Relaxed structures: Co2NiCuAl4

One point defect at a time was put into Co2NiCuAl4: Al vacancy (site 1 of 2); Cu vacancy. The perfect cell has 32 atoms. Its lattice was held, and the atoms relaxed.

A neutral Al vacancy (site 1 of 2) in Co2NiCuAl4 (Amm2), 32-atom cell, relaxed in r2SCAN:
31
Lattice="-4.0804 5.6227 0 4.0804 5.6227 0 0 0 -8.2118" pbc="T T T"
Cu 0 1.34 -6.304
Ni -2.008 8.409 -6.289
Ni 2.008 8.409 -6.289
Al 0 9.938 -6.346
Al 0 4.12 -6.209
Co -1.98 5.555 -6.176
Co 1.98 5.555 -6.176
Al 0 6.991 -6.206
Al -2.035 4.183 -4.172
Al 2.035 4.183 -4.172
Co 0 5.572 -4.167
Al -2.048 6.959 -4.201
Al 2.048 6.959 -4.201
Co 0 11.188 -4.16
Cu 0 2.707 -4.139
Cu 0 8.431 -4.147
Ni -2.024 5.582 -2.176
Ni 2.024 5.582 -2.176
Al 0 1.339 -2.053
Al 0 4.157 -2.135
Al 0 6.996 -2.124
Co -2.039 8.377 -2.07
Co 2.039 8.377 -2.07
Al 0 9.81 -2.05
Co 0 2.876 -0.119
Al -2.124 4.181 -0.073
Al 2.124 4.181 -0.073
Co 0 8.302 -0.078
Cu 0 5.587 -0.022
Al -2.181 6.958 -0.019
Al 2.181 6.958 -0.019

A neutral Al vacancy (site 1 of 2) in Co2NiCuAl4 (Amm2), 32-atom cell, relaxed in PBEsol:
31
Lattice="-4.0747 5.6323 0 4.0747 5.6323 0 0 0 -8.1998" pbc="T T T"
Cu 0 1.341 -6.296
Ni -2.006 8.424 -6.275
Ni 2.006 8.424 -6.275
Al 0 9.965 -6.343
Al 0 4.126 -6.202
Co -1.978 5.565 -6.166
Co 1.978 5.565 -6.166
Al 0 7.002 -6.199
Al -2.032 4.192 -4.162
Al 2.032 4.192 -4.162
Co 0 5.581 -4.162
Al -2.045 6.971 -4.195
Al 2.045 6.971 -4.195
Co 0 11.209 -4.156
Cu 0 2.705 -4.139
Cu 0 8.452 -4.147
Ni -2.019 5.594 -2.168
Ni 2.019 5.594 -2.168
Al 0 4.162 -2.135
Al 0 7.01 -2.123
Co -2.036 8.389 -2.07
Co 2.036 8.389 -2.07
Al 0 1.339 -2.049
Al 0 9.829 -2.044
Co 0 2.884 -0.116
Al -2.12 4.187 -0.074
Al 2.12 4.187 -0.074
Co 0 8.313 -0.076
Cu 0 5.597 -0.027
Al -2.186 6.966 -0.014
Al 2.186 6.966 -0.014

A neutral Cu vacancy in Co2NiCuAl4 (Amm2), 32-atom cell, relaxed in r2SCAN:
{"group": "Cmm2", "cell": {"a": 8.161, "b": 11.245, "c": 8.212}, "sites": [["Al", "4e", 0, 0.12, 0.7615], ["Al", "4e", 0, 0.123, 0.2409], ["Al", "4e", 0, 0.3739, 0.7469], ["Al", "4e", 0, 0.3742, 0.2498], ["Al", "8f", 0.2393, 0.1232, 0.0005], ["Al", "8f", 0.2496, 0.3762, 0.5014], ["Co", "2a", 0, 0, 0.5031], ["Co", "2b", 0, 0.5, 0.4997], ["Co", "4c", 0.25, 0.25, 0.2444], ["Co", "4d", 0.2465, 0.5, 0.7445], ["Co", "4e", 0, 0.2575, 0.0014], ["Cu", "2b", 0, 0.5, 0.9933], ["Cu", "4e", 0, 0.2459, 0.4934], ["Ni", "4c", 0.25, 0.25, 0.7604], ["Ni", "4d", 0.2488, 0.5, 0.2586]]}

A neutral Cu vacancy in Co2NiCuAl4 (Amm2), 32-atom cell, relaxed in PBEsol:
{"group": "Cmm2", "cell": {"a": 8.149, "b": 11.265, "c": 8.2}, "sites": [["Al", "4e", 0, 0.1198, 0.7617], ["Al", "4e", 0, 0.1228, 0.2404], ["Al", "4e", 0, 0.3739, 0.7468], ["Al", "4e", 0, 0.3741, 0.2499], ["Al", "8f", 0.2392, 0.1232, 0.0006], ["Al", "8f", 0.2496, 0.3763, 0.5014], ["Co", "2a", 0, 0, 0.5028], ["Co", "2b", 0, 0.5, 0.4995], ["Co", "4c", 0.25, 0.25, 0.245], ["Co", "4d", 0.2464, 0.5, 0.7448], ["Co", "4e", 0, 0.2578, 0.0011], ["Cu", "2b", 0, 0.5, 0.9935], ["Cu", "4e", 0, 0.2455, 0.4937], ["Ni", "4c", 0.25, 0.25, 0.76], ["Ni", "4d", 0.2485, 0.5, 0.2584]]}
